Monoclinic NaFe11O17 from first principles

The starting structure is that of KAl11O17 (R3m), with Al replaced by Fe, and K replaced by Na.

VASP relaxed the atoms and the lattice in PBE+U, with PBE PAW potentials (O, Na_pv, Fe_pv), a 520 eV cutoff, Gaussian smearing of 0.05 eV, U = 5.3 eV on Fe d and 4×4×4 k-points along the computed cell's own vectors. r2SCAN was run once at that geometry, with no U, from the same starting spins. The spins are collinear and spin–orbit coupling is left out, so no moment has an orbital part. An atom's moment is the part within a sphere round it, so the atoms' moments needn't add up to the cell's. In a test, such moments on V to Ni lay typically 0.2 to 0.4 μB from measured ordered moments. In a test, a search of spin orders like the one below ended with antiparallel spins for three in four known antiferromagnets, and with parallel ones for seven in eight ferromagnets.

Computing times, on virtual CPUs of a shared server
Method | k-points | Work | Runs | Total CPU time
PBE+U (VASP) | 4×4×4 | 1 cell of 29 atoms, relaxed | 8 | 9.3 h
r2SCAN (VASP) | 4×4×4 | 1 cell of 29 atoms, fixed geometry | 1 | 4.1 h
A total includes any relaxation, mostly from another method's geometry, and further runs for band edges, spin states, other properties or references, whose cells and meshes can differ.

The relaxed crystal lies within 0.1 Å of the higher symmetry R3m. In a test of crystals so near a higher symmetry, about one in twenty had stopped over 1 meV per atom short of its minimum. The PBE+U formation energy is against the pure elements, each relaxed by the same method but with no U on Fe. It includes the fitted corrections of Wang et al. (2021) that the Materials Project uses: −0.687 eV for each O and −2.256 eV for each Fe. In a test on known compounds, such values lay typically 0.05 eV per atom from measured enthalpies, and over 0.18 in one case of ten. It doesn't show whether the crystal is stable against other compounds.

The crystal is monoclinic, Cm (No. 8), with a = 10.412 Å, b = 6.006 Å, c = 12.462 Å, β = 106.0°. These and the sites are of the conventional cell, and the computed one has 29 atoms.

Element | Site | Position | Spin moment in PBE+U (μB) | Spin moment in r2SCAN (μB)
O | 2a | 0.2969, 0, 0.8909 | 0.05 | 0.07
O | 2a | 0.0926, 0, 0.2846 | −0.12 | −0.14
O | 2a | 0.8095, 0, 0.8997 | 0.07 | 0.09
O | 4b | 0.4536, 0.2638, 0.1019 | −0.03 | −0.04
O | 2a | 0.6056, 0, 0.2976 | −0.09 | −0.11
O | 4b | 0.1551, 0.2473, 0.7108 | 0.12 | 0.15
O | 4b | 0.3447, 0.2602, 0.2978 | 0.07 | 0.09
O | 4b | 0.0449, 0.2353, 0.9001 | 0.07 | 0.09
O | 2a | 0.5009, 0, 0.5010 | 0.04 | 0.05
O | 2a | 0.4025, 0, 0.7110 | 0.12 | 0.14
O | 2a | 0.1895, 0, 0.1023 | −0.14 | −0.18
O | 2a | 0.7045, 0, 0.1109 | −0.16 | −0.20
O | 2a | 0.9039, 0, 0.7094 | 0.31 | 0.40
Na | 2a | 0.8216, 0, 0.4583 | 0.00 | 0.00
Fe | 4b | 0.3453, 0.2479, 0.7875 | 4.25 | 4.04
Fe | 2a | 0.9993, 0, 0.9999 | 4.24 | 4.02
Fe | 2a | 0.0976, 0, 0.7875 | 4.25 | 4.04
Fe | 2a | 0.4516, 0, 0.3515 | 4.15 | 3.86
Fe | 2a | 0.3499, 0, 0.0501 | −4.20 | −3.94
Fe | 2a | 0.5513, 0, 0.6518 | −4.10 | −3.78
Fe | 2a | 0.6488, 0, 0.9480 | −4.19 | −3.92
Fe | 2a | 0.9035, 0, 0.2108 | 4.26 | 4.04
Fe | 4b | 0.1565, 0.2511, 0.2134 | −4.27 | −4.06

Property | Method and value
Net spin moment of the 29-atom cell | PBE+U gives 5.00 μB, r2SCAN gives 5.01 μB
Formation energy | PBE+U gives −1.695 eV/atom
Volume | PBE+U gives 12.92 Å³ per atom

In PBE+U the state given has antiparallel spins that don't cancel, and a gap at the computed k-points. Its spins started with sizes of 5 μB on Fe. The crystal was first relaxed from a start with parallel spins, and two other patterns of signs were then tried at that geometry. The lower lay 181 meV per atom of Fe below the first state, so it was relaxed in its turn and is the one given. The first had parallel spins, with a net moment of 55.00 μB for this cell. An order that wasn't tried may lie lower. The relaxation kept the symmetry of the atoms and their starting spins. Any distortions of under 0.02 Å were then averaged out. The crystal started in the space group R3m and ended in Cm. That change may belong to this one state at 0 K, and need not be seen in a sample.